Relaxed structures: CaCuSn

In CaCuSn, every Ca atom was replaced by Sr, Y or Ba. Each began in the structure of CaCuSn, and the atoms and the lattice relaxed within its symmetry.

CaCuSn (P4/nmm), relaxed in r2SCAN-L (VASP):
{"group": "P4/nmm", "origin": 2, "cell": {"a": 4.491, "c": 6.935}, "sites": [["Ca", "2c", 0.25, 0.25, 0.6912], ["Cu", "2a", 0.25, 0.75, 0], ["Sn", "2c", 0.25, 0.25, 0.2118]]}

CaCuSn (P4/nmm), relaxed in r2SCAN+SOC (our DFT code):
{"group": "P4/nmm", "origin": 2, "cell": {"a": 4.479, "c": 6.937}, "sites": [["Ca", "2c", 0.25, 0.25, 0.691], ["Cu", "2a", 0.25, 0.75, 0], ["Sn", "2c", 0.25, 0.25, 0.208]]}

CaCuSn (P4/nmm), relaxed in HISS+SOC (our DFT code):
{"group": "P4/nmm", "origin": 2, "cell": {"a": 4.518, "c": 6.939}, "sites": [["Ca", "2c", 0.25, 0.25, 0.6893], ["Cu", "2a", 0.25, 0.75, 0], ["Sn", "2c", 0.25, 0.25, 0.2064]]}

CaCuSn (P4/nmm), relaxed in LDA (SIESTA):
{"group": "P4/nmm", "origin": 2, "cell": {"a": 4.365, "c": 6.808}, "sites": [["Ca", "2c", 0.25, 0.25, 0.6902], ["Cu", "2a", 0.25, 0.75, 0], ["Sn", "2c", 0.25, 0.25, 0.2127]]}

SrCuSn (P4/nmm), relaxed in PBEsol (our DFT code):
{"group": "P4/nmm", "origin": 2, "cell": {"a": 4.585, "c": 7.158}, "sites": [["Cu", "2a", 0.25, 0.75, 0], ["Sn", "2c", 0.25, 0.25, 0.19], ["Sr", "2c", 0.25, 0.25, 0.6859]]}

SrCuSn (P4/nmm), relaxed in r2SCAN+SOC (our DFT code):
{"group": "P4/nmm", "origin": 2, "cell": {"a": 4.638, "c": 7.23}, "sites": [["Cu", "2a", 0.25, 0.75, 0], ["Sn", "2c", 0.25, 0.25, 0.1894], ["Sr", "2c", 0.25, 0.25, 0.6877]]}

SrCuSn (P4/nmm), relaxed in HSE06 (our DFT code):
{"group": "P4/nmm", "origin": 2, "cell": {"a": 4.656, "c": 7.288}, "sites": [["Cu", "2a", 0.25, 0.75, 0], ["Sn", "2c", 0.25, 0.25, 0.1902], ["Sr", "2c", 0.25, 0.25, 0.6862]]}

SrCuSn (P4/nmm), relaxed in HISS+SOC (our DFT code):
{"group": "P4/nmm", "origin": 2, "cell": {"a": 4.651, "c": 7.272}, "sites": [["Cu", "2a", 0.25, 0.75, 0], ["Sn", "2c", 0.25, 0.25, 0.1901], ["Sr", "2c", 0.25, 0.25, 0.6871]]}

SrCuSn (P4/nmm), relaxed in LDA (SIESTA):
{"group": "P4/nmm", "origin": 2, "cell": {"a": 4.513, "c": 7.072}, "sites": [["Cu", "2a", 0.25, 0.75, 0], ["Sn", "2c", 0.25, 0.25, 0.1933], ["Sr", "2c", 0.25, 0.25, 0.6846]]}

YCuSn (P4/nmm), relaxed in PBEsol (our DFT code):
{"group": "P4/nmm", "origin": 2, "cell": {"a": 4.367, "c": 6.702}, "sites": [["Cu", "2a", 0.25, 0.75, 0], ["Sn", "2c", 0.25, 0.25, 0.234], ["Y", "2c", 0.25, 0.25, 0.7036]]}

YCuSn (P4/nmm), relaxed in r2SCAN-L (VASP):
{"group": "P4/nmm", "origin": 2, "cell": {"a": 4.426, "c": 6.768}, "sites": [["Cu", "2a", 0.25, 0.75, 0], ["Sn", "2c", 0.25, 0.25, 0.2362], ["Y", "2c", 0.25, 0.25, 0.7055]]}

YCuSn (P4/nmm), relaxed in r2SCAN+SOC (our DFT code):
{"group": "P4/nmm", "origin": 2, "cell": {"a": 4.417, "c": 6.757}, "sites": [["Cu", "2a", 0.25, 0.75, 0], ["Sn", "2c", 0.25, 0.25, 0.2333], ["Y", "2c", 0.25, 0.25, 0.7055]]}

YCuSn (P4/nmm), relaxed in HSE06 (our DFT code):
{"group": "P4/nmm", "origin": 2, "cell": {"a": 4.42, "c": 6.798}, "sites": [["Cu", "2a", 0.25, 0.75, 0], ["Sn", "2c", 0.25, 0.25, 0.2342], ["Y", "2c", 0.25, 0.25, 0.7026]]}

YCuSn (P4/nmm), relaxed in HISS+SOC (our DFT code):
{"group": "P4/nmm", "origin": 2, "cell": {"a": 4.414, "c": 6.786}, "sites": [["Cu", "2a", 0.25, 0.75, 0], ["Sn", "2c", 0.25, 0.25, 0.2335], ["Y", "2c", 0.25, 0.25, 0.7025]]}

YCuSn (P4/nmm), relaxed in LDA (SIESTA):
{"group": "P4/nmm", "origin": 2, "cell": {"a": 4.323, "c": 6.606}, "sites": [["Cu", "2a", 0.25, 0.75, 0], ["Sn", "2c", 0.25, 0.25, 0.2359], ["Y", "2c", 0.25, 0.25, 0.7054]]}

BaCuSn (P4/nmm), relaxed in r2SCAN+SOC (our DFT code):
{"group": "P4/nmm", "origin": 2, "cell": {"a": 4.746, "c": 7.696}, "sites": [["Ba", "2c", 0.25, 0.25, 0.6861], ["Cu", "2a", 0.25, 0.75, 0], ["Sn", "2c", 0.25, 0.25, 0.1703]]}

BaCuSn (P4/nmm), relaxed in HSE06 (our DFT code):
{"group": "P4/nmm", "origin": 2, "cell": {"a": 4.771, "c": 7.714}, "sites": [["Ba", "2c", 0.25, 0.25, 0.687], ["Cu", "2a", 0.25, 0.75, 0], ["Sn", "2c", 0.25, 0.25, 0.1725]]}

BaCuSn (P4/nmm), relaxed in HISS+SOC (our DFT code):
{"group": "P4/nmm", "origin": 2, "cell": {"a": 4.766, "c": 7.703}, "sites": [["Ba", "2c", 0.25, 0.25, 0.6871], ["Cu", "2a", 0.25, 0.75, 0], ["Sn", "2c", 0.25, 0.25, 0.1722]]}

BaCuSn (P4/nmm), relaxed in LDA (SIESTA):
{"group": "P4/nmm", "origin": 2, "cell": {"a": 4.604, "c": 7.472}, "sites": [["Ba", "2c", 0.25, 0.25, 0.6801], ["Cu", "2a", 0.25, 0.75, 0], ["Sn", "2c", 0.25, 0.25, 0.1741]]}

BaCuSn (P4/nmm), held on the lattice of CaCuSn, relaxed in r2SCAN (our DFT code):
{"group": "P4/nmm", "origin": 2, "cell": {"a": 4.482, "c": 6.935}, "sites": [["Ba", "2c", 0.25, 0.25, 0.6577], ["Cu", "2a", 0.25, 0.75, 0], ["Sn", "2c", 0.25, 0.25, 0.1763]]}

BaCuSn (P4/nmm), held on the lattice of CaCuSn, relaxed in PBEsol (our DFT code):
{"group": "P4/nmm", "origin": 2, "cell": {"a": 4.434, "c": 6.886}, "sites": [["Ba", "2c", 0.25, 0.25, 0.6572], ["Cu", "2a", 0.25, 0.75, 0], ["Sn", "2c", 0.25, 0.25, 0.1788]]}

BaCuSn (P4/nmm), held on the lattice of CaCuSn, relaxed in r2SCAN+SOC (our DFT code):
{"group": "P4/nmm", "origin": 2, "cell": {"a": 4.479, "c": 6.938}, "sites": [["Ba", "2c", 0.25, 0.25, 0.6578], ["Cu", "2a", 0.25, 0.75, 0], ["Sn", "2c", 0.25, 0.25, 0.1765]]}

BaCuSn (P4/nmm), held on the lattice of CaCuSn, relaxed in HSE06 (our DFT code):
{"group": "P4/nmm", "origin": 2, "cell": {"a": 4.519, "c": 6.953}, "sites": [["Ba", "2c", 0.25, 0.25, 0.6613], ["Cu", "2a", 0.25, 0.75, 0], ["Sn", "2c", 0.25, 0.25, 0.1789]]}

BaCuSn (P4/nmm), held on the lattice of CaCuSn, relaxed in HISS+SOC (our DFT code):
{"group": "P4/nmm", "origin": 2, "cell": {"a": 4.518, "c": 6.938}, "sites": [["Ba", "2c", 0.25, 0.25, 0.6609], ["Cu", "2a", 0.25, 0.75, 0], ["Sn", "2c", 0.25, 0.25, 0.1773]]}

BaCuSn (P4/nmm), held on the lattice of CaCuSn, relaxed in LDA (SIESTA):
{"group": "P4/nmm", "origin": 2, "cell": {"a": 4.365, "c": 6.808}, "sites": [["Ba", "2c", 0.25, 0.25, 0.6561], ["Cu", "2a", 0.25, 0.75, 0], ["Sn", "2c", 0.25, 0.25, 0.1814]]}
